Relaxed structures: GaP

In GaP, every P atom was replaced by N, As or Sb. Each began in the structure of GaP, and the atoms and the lattice relaxed within its symmetry.

GaP (F-43m), relaxed in revTPSS (VASP):
{"group": "F-43m", "cell": {"a": 5.449}, "sites": [["Ga", "4a", 0, 0, 0], ["P", "4c", 0.25, 0.25, 0.25]]}

GaN (F-43m), relaxed in revTPSS (VASP):
{"group": "F-43m", "cell": {"a": 4.515}, "sites": [["Ga", "4a", 0, 0, 0], ["N", "4c", 0.25, 0.25, 0.25]]}

GaAs (F-43m), relaxed in revTPSS (VASP):
{"group": "F-43m", "cell": {"a": 5.664}, "sites": [["As", "4c", 0.25, 0.25, 0.25], ["Ga", "4a", 0, 0, 0]]}

GaAs (F-43m), held on the lattice of GaP, relaxed in r2SCAN (VASP):
{"group": "F-43m", "cell": {"a": 5.45}, "sites": [["As", "4c", 0.25, 0.25, 0.25], ["Ga", "4a", 0, 0, 0]]}

GaAs (F-43m), held on the lattice of GaP, relaxed in revTPSS (VASP):
{"group": "F-43m", "cell": {"a": 5.449}, "sites": [["As", "4c", 0.25, 0.25, 0.25], ["Ga", "4a", 0, 0, 0]]}

GaAs (F-43m), held on the lattice of GaP, relaxed in LDA (CP2K):
{"group": "F-43m", "cell": {"a": 5.403}, "sites": [["As", "4c", 0.25, 0.25, 0.25], ["Ga", "4a", 0, 0, 0]]}
